Relaxed structures: SnS

One point defect at a time was put into SnS: S vacancy; O interstitial. The perfect cell has 32 atoms. Its lattice was held, and the atoms relaxed.

SnS (P21/m), relaxed in LDA (CP2K):
{"group": "P2_1/m", "cell": {"a": 4.109, "b": 3.979, "c": 5.825, "beta": 107.59}, "sites": [["S", "2e", 0.1581, 0.25, 0.7945], ["Sn", "2e", 0.3013, 0.25, 0.2621]]}

A neutral S vacancy in SnS (P21/m), 32-atom cell, relaxed in r2SCAN+rVV10 (our DFT code):
31
Lattice="-4.6722 -4.669 5.7062 7.0179 -4.3599 5.6463 -4.3088 7.0197 5.6833" pbc="T T T"
Sn -0.411 -1.839 4.234
Sn -3.265 0.969 4.205
S 2.736 -1.544 4.529
S -0.101 1.306 4.539
S -2.922 4.175 4.543
S -3.104 -1.673 4.558
S -3.204 -4.627 6.843
S 2.642 -4.535 6.774
S -0.222 -1.659 6.813
S -3.085 1.219 6.793
Sn -0.031 -4.342 7.145
Sn 5.798 -4.144 7.117
Sn -2.678 4.372 7.145
Sn -2.903 -1.457 7.155
Sn 2.924 -1.332 7.16
Sn 0.12 1.484 7.17
Sn 0.747 -6.396 9.863
Sn -2.115 -3.553 9.871
Sn -4.944 -0.678 9.881
Sn -7.748 2.166 9.927
Sn -1.925 2.314 9.87
S 1.067 -3.243 10.181
Sn 0.894 -0.559 10.208
S -1.789 -0.374 10.19
S -4.566 2.486 10.232
S 1.283 2.641 10.199
S 0.946 -6.212 12.499
S -1.873 -3.321 12.486
S -4.751 -0.488 12.518
Sn 1.236 -2.784 12.71
Sn -1.321 -0.215 12.718

A neutral S vacancy in SnS (P21/m), 32-atom cell, relaxed in rVV10 (our DFT code):
31
Lattice="-4.7608 -4.7581 5.9634 7.1065 -4.5688 5.7614 -4.5169 7.1088 5.7993" pbc="T T T"
Sn -0.439 -1.904 4.383
Sn -3.366 0.986 4.381
S 2.717 -1.673 4.611
S -0.193 1.25 4.62
S -3.093 4.196 4.635
S -3.212 -1.739 4.694
S 2.674 -4.698 7.005
S -0.254 -1.729 7.01
S -3.21 1.214 7.024
S -3.263 -4.724 7.127
Sn -0.077 -4.506 7.336
Sn 5.842 -4.351 7.263
Sn -3.029 -1.539 7.346
Sn 2.883 -1.479 7.295
Sn 0.011 1.407 7.304
Sn -2.847 4.379 7.291
Sn 0.722 -6.615 10.228
Sn -2.218 -3.694 10.226
Sn -5.125 -0.74 10.247
Sn -2.079 2.264 10.161
Sn -8.006 2.169 10.274
S 0.975 -3.424 10.444
S 1.132 2.522 10.406
Sn 0.816 -0.675 10.496
S -1.933 -0.503 10.454
S -4.802 2.43 10.484
S 0.916 -6.442 12.922
S -1.993 -3.478 12.898
S -4.942 -0.556 12.941
Sn 1.117 -2.997 13.031
Sn -1.497 -0.371 13.039

A neutral S vacancy in SnS (P21/m), 32-atom cell, relaxed in LDA (CP2K):
31
Lattice="-4.5314 -4.5286 5.6117 6.9066 -4.3714 5.5181 -4.3212 6.9088 5.5547" pbc="T T T"
Sn -0.344 -1.759 4.129
Sn -3.182 1.018 4.124
S -3.053 -1.634 4.429
S 2.659 -1.578 4.388
S -0.148 1.242 4.397
S -2.959 4.086 4.428
S 2.639 -4.465 6.679
S -0.189 -1.613 6.702
S -3.027 1.228 6.697
S -3.076 -4.487 6.757
Sn -0.044 -4.316 7.004
Sn 5.665 -4.16 6.992
Sn -2.89 -1.456 7.014
Sn 2.808 -1.405 7.016
Sn 0.035 1.381 7.025
Sn -2.708 4.251 7.019
Sn 0.826 -6.268 9.651
Sn -2.012 -3.438 9.669
Sn -4.83 -0.586 9.669
Sn -7.613 2.216 9.728
Sn -1.901 2.299 9.66
S 1.036 -3.236 9.931
S -1.795 -0.391 9.941
Sn 0.894 -0.546 9.971
S -4.552 2.439 9.974
S 1.169 2.506 9.955
S 0.995 -6.09 12.28
S -1.809 -3.244 12.274
S -4.642 -0.427 12.298
Sn 1.166 -2.805 12.458
Sn -1.356 -0.272 12.466

A neutral O interstitial in SnS (P21/m), 32-atom cell, relaxed in r2SCAN+rVV10 (our DFT code):
33
Lattice="-4.6722 -4.669 5.7062 7.0179 -4.3599 5.6463 -4.3088 7.0197 5.6833" pbc="T T T"
Sn -0.402 -1.802 4.17
Sn -3.243 0.992 4.21
S -3.074 -1.682 4.513
S 2.759 -1.487 4.562
S -0.035 1.495 4.612
S -2.723 4.197 4.62
S 2.672 -4.456 6.744
S -3.18 -4.652 6.837
S -0.194 -1.72 6.795
S -3.053 1.173 6.805
Sn -0.023 -4.352 7.041
Sn 5.824 -4.111 7.131
Sn -2.876 -1.514 7.116
Sn 3.033 -1.307 7.14
Sn 0.121 1.331 7.18
Sn -2.879 4.344 7.19
Sn -4.802 -0.577 9.746
Sn 0.733 -6.396 9.787
Sn 0.994 -0.514 9.835
Sn -2.045 -3.491 9.902
Sn -7.702 2.192 9.921
Sn -1.829 2.381 9.859
S -1.623 -0.293 10.11
S -4.501 2.598 10.119
S 1.103 -3.188 10.169
S 1.325 2.644 10.236
O -4.219 -0.004 11.747
S 0.994 -6.145 12.451
S -1.86 -3.288 12.501
S 1.086 -0.315 12.46
Sn -1.545 -0.132 12.715
Sn 1.28 -2.999 12.771
S -4.934 -0.719 13.038

A neutral O interstitial in SnS (P21/m), 32-atom cell, relaxed in rVV10 (our DFT code):
33
Lattice="-4.7608 -4.7581 5.9634 7.1065 -4.5688 5.7614 -4.5169 7.1088 5.7993" pbc="T T T"
Sn -0.424 -1.877 4.33
Sn -3.33 1.016 4.385
S 2.757 -1.598 4.648
S -3.174 -1.754 4.655
S -0.142 1.437 4.698
S -2.893 4.201 4.707
S 2.723 -4.592 6.953
S -0.239 -1.819 7.004
S -3.182 1.154 7.025
S -3.223 -4.761 7.133
Sn -0.064 -4.527 7.224
Sn 5.853 -4.355 7.267
Sn -2.995 -1.609 7.312
Sn 2.975 -1.464 7.276
Sn 0.01 1.267 7.317
Sn -3.054 4.345 7.327
Sn -5 -0.665 10.079
Sn 0.897 -0.633 10.11
Sn -1.977 2.344 10.13
Sn 0.743 -6.573 10.184
Sn -2.147 -3.627 10.259
Sn -7.948 2.201 10.278
S 1.009 -3.385 10.426
S -1.784 -0.41 10.355
S -4.729 2.549 10.364
S 1.193 2.546 10.438
O -4.397 -0.071 12.144
S 0.965 -0.458 12.785
S 0.936 -6.39 12.894
S -1.991 -3.428 12.914
Sn -1.742 -0.271 13.014
Sn 1.163 -3.216 13.083
S -5.131 -0.807 13.459

A neutral O interstitial in SnS (P21/m), 32-atom cell, relaxed in LDA (CP2K):
33
Lattice="-4.5314 -4.5286 5.6117 6.9066 -4.3714 5.5181 -4.3212 6.9088 5.5547" pbc="T T T"
Sn -0.33 -1.739 4.07
Sn -3.136 1.062 4.132
S -3.016 -1.646 4.383
S 2.695 -1.506 4.431
S -0.103 1.418 4.473
S -2.764 4.092 4.482
S 2.692 -4.373 6.64
S -3.036 -4.524 6.741
S -0.164 -1.699 6.686
S -3.008 1.181 6.707
Sn -0.028 -4.325 6.907
Sn 5.682 -4.179 6.983
Sn -2.857 -1.526 6.97
Sn 2.902 -1.385 6.992
Sn 0.021 1.253 7.023
Sn -2.921 4.208 7.033
Sn -4.699 -0.512 9.532
Sn 0.833 -6.233 9.609
Sn 0.983 -0.491 9.606
Sn -1.941 -3.379 9.693
Sn -7.553 2.259 9.711
Sn -1.804 2.37 9.651
S 1.064 -3.178 9.911
S -1.634 -0.3 9.861
S -4.473 2.552 9.871
S 1.231 2.532 9.977
O -4.133 0.046 11.555
S 1.032 -0.333 12.223
S 1.027 -6.049 12.259
S -1.807 -3.192 12.277
Sn 1.194 -3.028 12.498
Sn -1.592 -0.186 12.453
S -4.87 -0.693 12.834
